Relaxed structures: SrGdCuO4

In SrGdCuO4, every Gd atom was replaced by La or Eu. Each began in the structure of SrGdCuO4, and the atoms and the lattice relaxed within its symmetry.

SrLaCuO4 (I4mm), relaxed in LDA:
{"group": "I4mm", "cell": {"a": 3.783, "c": 12.182}, "sites": [["Cu", "2a", 0, 0, 0.9974], ["La", "2a", 0, 0, 0.6397], ["O", "2a", 0, 0, 0.1632], ["O", "2a", 0, 0, 0.8301], ["O", "4b", 0, 0.5, 0.0043], ["Sr", "2a", 0, 0, 0.3609]]}
